Relaxed structures from a DFT study of β-Ga2O3 (C2/m) with Ti on 8.33% of the Ga sites (3.2×10²¹ cm⁻³); periodic array of neutral dopants, site beside 6 O, at the undoped r2SCAN lattice

They can include metastable forms, forms that only their symmetry keeps from distorting, and reference structures, such as a clean host or a free molecule. Many lattices were held, and may come from another functional.

A doped cell (11 Ga, 18 O and 1 Ti atoms, net moment 1 μB), relaxed in r2SCAN on the undoped crystal's lattice:
30
Lattice="-1.3886 0 5.6408 6.1282 4.5596 0.0024 -6.1282 4.5596 -0.0024" pbc="T T T"
O 2.022 3.04 0.348
O -4.101 4.55 0.339
O 2.028 6.089 0.341
Ga -2.198 1.541 1.038
Ga -2.198 4.538 1.038
Ti -2.191 7.599 1.06
O -0.285 1.52 1.386
O -0.285 4.56 1.386
O -0.265 7.599 1.377
Ga 0.703 3.04 1.674
Ga -5.398 4.571 1.663
Ga 0.73 6.068 1.665
O -2.57 3.04 2.205
O 3.542 4.623 2.225
O -2.586 6.016 2.223
O 1.208 3.04 3.445
O -4.963 4.55 3.436
O 1.165 6.089 3.438
Ga -2.088 3.04 3.977
Ga 4.029 4.581 3.988
Ga -2.099 6.058 3.985
O -1.079 1.529 4.267
O -1.079 4.551 4.267
O -1.122 7.599 4.253
Ga 0.821 1.512 4.59
Ga 0.821 4.568 4.59
Ga 0.798 7.599 4.594
O -3.424 3.04 5.282
O 2.701 4.629 5.287
O -3.427 6.01 5.284
